Relaxed structures: KNbO3

In KNbO3, a fraction x of the K atoms was replaced by Cs. Every composition used one cell of 15 atoms with 3 of these sites, and the atoms and the lattice relaxed.

CsK2Nb3O9 (P3m1), relaxed in PBEsol (VASP):
{"group": "P3m1", "cell": {"a": 5.742, "c": 7.043}, "sites": [["Cs", "1a", 0, 0, 0.9966], ["K", "1b", "1/3", "2/3", 0.3338], ["K", "1c", "2/3", "1/3", 0.6677], ["Nb", "1a", 0, 0, 0.5131], ["Nb", "1b", "1/3", "2/3", 0.8448], ["Nb", "1c", "2/3", "1/3", 0.1835], ["O", "3d", 0.0053, 0.5026, 0.9813], ["O", "3d", 0.1659, 0.3319, 0.6444], ["O", "3d", 0.342, 0.171, 0.3211]]}

Cs2KNb3O9 (P3m1), unstable to distortion according to a learned potential, relaxed in PBEsol (VASP):
{"group": "P3m1", "cell": {"a": 5.832, "c": 7.166}, "sites": [["Cs", "1b", "1/3", "2/3", 0.3336], ["Cs", "1c", "2/3", "1/3", 0.6627], ["K", "1a", 0, 0, 0.0041], ["Nb", "1a", 0, 0, 0.52], ["Nb", "1b", "1/3", "2/3", 0.8537], ["Nb", "1c", "2/3", "1/3", 0.1809], ["O", "3d", 0.01, 0.505, 0.9813], ["O", "3d", 0.1598, 0.3197, 0.6521], ["O", "3d", 0.3407, 0.1704, 0.3081]]}

CsNbO3 (R3m), relaxed in r2SCAN (VASP):
{"group": "R3m", "cell": {"a": 5.997, "c": 7.404}, "sites": [["Cs", "3a", 0, 0, 0.9986], ["Nb", "3a", 0, 0, 0.4747], ["O", "9b", 0.0197, 0.5098, 0.0223]]}
